Monoclinic Y4PSe2O from first principles

This crystal was modelled from Y4PSe2S (P2/m) by replacing S by O.

We optimised the atoms and lattice with plane-wave r2SCAN in VASP, keeping the symmetry. For comparison we relaxed it with PBEsol (VASP) and the machine-learned potential MACE-MPA-0.

Computing times, on virtual CPUs of a shared Intel Xeon server
Method | k-points | One run
r2SCAN (VASP) | 5×9×5 | 5.6 min on 2 CPUs
PBEsol (VASP) | 5×9×5 | 3.9 min on 1 CPU
TPSS (VASP) | 5×9×5 | 2.1 min on 8 CPUs
MACE-MPA-0 | n/a | under 1 s on 1 CPU
One run is the wall time to compute the 8-atom cell from scratch, at fixed geometry with those k-points, plus any analysis of its bands, orbitals and charges, which differs between methods.

The formation energy's elemental references include orthorhombic P. Optical values are for the mean permittivity over polarisations, from direct transitions, broadened by 0.1 eV or more, and lack excitons, local fields and phonons. They have a k-mesh of their own (8×14×8), which can leave them a few per cent off. Free electrons have Gaussian fillings of 0.2 eV here, and an assumed damping of 0.1 eV. In tests on known metals, the reflectance of orange or red light was typically 5 points off, but up to 30 in coloured ones such as copper and gold. In tests on known crystals, the index and extinction at 193 nm were typically 0.1 off, and at times 0.6. The density of states is a broadened average over interpolated bands, and can be 20% or more from the value at the Fermi level itself.

Property | r2SCAN | PBEsol | MACE-MPA-0
Formation energy (eV/atom) | −2.197 | −2.038 | −1.984
Volume per atom (Å³) | 21.13 | 20.40 | 21.28
Reflectance at 589 nm (%) | 35.1 | 27.4 | n/a
Refractive index at 589 nm | 1.43 | 1.78 | n/a
Extinction coefficient at 193 nm | 1.71 | 1.93 | n/a
Bulk modulus (GPa) | n/a | n/a | 85
Density of states at E_F (states/eV per atom) | 0.37 | 0.37 | n/a

It has no band gap in r2SCAN, and the states at the Fermi level are mainly Y d.

At 0 K, MACE-MPA-0 finds no imaginary vibration in a supercell of 64 atoms.

The crystal is monoclinic, P2/m (No. 10), with a = 6.648 Å, b = 3.873 Å, c = 6.937 Å, β = 108.9°. Its sites are P 1a (0, 0, 0); O 1e (1/2, 1/2, 0); Se 1f (0, 1/2, 1/2), 1g (1/2, 0, 1/2); Y 2m (0.724, 0, 0.209), 2n (0.256, 1/2, 0.214).